Relaxed structures: HfTi3O8

One point defect at a time was put into HfTi3O8: Hf-on-Ti antisite (site 1 of 2); Ti vacancy (site 2 of 2); Hf-on-Ti antisite (site 2 of 2). The perfect cell has 48 atoms. Its lattice was held, and the atoms relaxed.

A neutral Hf-on-Ti antisite (site 1 of 2) in HfTi3O8 (P-4m2), 48-atom cell, relaxed in PBE (VASP):
48
Lattice="0 0 7.7172 0 -7.7172 0 9.9263 3.8586 3.8586" pbc="T T T"
O 2.18 -5.788 1.932
O 0.593 -3.871 1.942
Ti 2.595 -3.871 1.946
O 4.564 -3.86 1.939
Hf 0.063 -1.929 1.917
O 2.198 -1.929 1.935
O 0.593 0.012 1.942
Ti 2.595 0.012 1.946
O 4.564 0.002 1.939
O 2.972 -3.868 3.859
Ti 4.974 -3.863 3.859
O 6.951 -3.859 3.859
O 5.357 -1.929 3.859
Ti 7.332 -1.929 3.859
O 9.347 -1.929 3.859
O 2.972 0.009 3.859
Ti 4.974 0.004 3.859
O 6.951 0 3.859
O 5.372 1.929 3.859
Ti 7.363 1.929 3.859
O 9.414 1.929 3.859
O 7.823 1.929 5.729
O 2.18 -5.788 5.785
O 0.593 -3.871 5.775
Ti 2.595 -3.871 5.772
O 4.564 -3.86 5.778
Hf 0.063 -1.929 5.8
O 2.198 -1.929 5.782
O 7.753 -1.929 5.785
Hf 9.918 -1.929 5.79
O 0.593 0.012 5.775
Ti 2.595 0.012 5.772
O 4.564 0.002 5.778
O 2.945 -3.852 7.717
Ti 4.893 -3.841 7.717
O 6.887 -3.801 7.717
O 5.283 -1.929 7.717
Ti 7.31 -1.929 7.717
O 9.324 -1.929 7.717
O 6.887 -0.058 7.717
O 2.945 -0.007 7.717
Ti 4.893 -0.018 7.717
O 5.247 1.929 7.717
Hf 7.332 1.929 7.717
O 9.433 1.929 7.717
O 7.753 -1.929 9.65
Hf 9.918 -1.929 9.644
O 7.823 1.929 9.706

A neutral Ti vacancy (site 2 of 2) in HfTi3O8 (P-4m2), 48-atom cell, spin-polarized, relaxed in PBE (VASP):
{"group": "I-4m2", "cell": {"a": 7.717, "c": 19.853}, "sites": [["Hf", "8h", 0.2496, 0.2504, 0.75], ["O", "4e", 0, 0, 0.1272], ["O", "4e", 0, 0, 0.3996], ["O", "4f", 0, 0.5, 0.0995], ["O", "4f", 0, 0.5, 0.6066], ["O", "8i", 0, 0.2482, 0.2806], ["O", "8i", 0, 0.2493, 0.4814], ["O", "8i", 0, 0.2574, 0.7758], ["O", "8i", 0, 0.2584, 0.9764], ["O", "16j", 0.2432, 0.2503, 0.1394], ["Ti", "2b", 0, 0, 0.5], ["Ti", "4f", 0, 0.5, 0.5041], ["Ti", "8i", 0, 0.2502, 0.8855], ["Ti", "8i", 0, 0.2532, 0.3816]]}

A neutral Hf-on-Ti antisite (site 2 of 2) in HfTi3O8 (P-4m2), 48-atom cell, relaxed in PBE (VASP):
{"group": "I-4m2", "cell": {"a": 7.717, "c": 19.853}, "sites": [["Hf", "2a", 0, 0, 0], ["Hf", "8h", 0.2489, 0.2511, 0.25], ["O", "4e", 0, 0, 0.1052], ["O", "4e", 0, 0, 0.4], ["O", "4f", 0, 0.5, 0.0991], ["O", "4f", 0, 0.5, 0.6037], ["O", "8i", 0, 0.2498, 0.4803], ["O", "8i", 0, 0.2507, 0.7779], ["O", "8i", 0, 0.2507, 0.2792], ["O", "8i", 0, 0.2576, 0.9772], ["O", "16j", 0.2489, 0.25, 0.3589], ["Ti", "2b", 0, 0, 0.5], ["Ti", "4f", 0, 0.5, 0.5008], ["Ti", "8i", 0, 0.2499, 0.3808], ["Ti", "8i", 0, 0.2525, 0.8776]]}
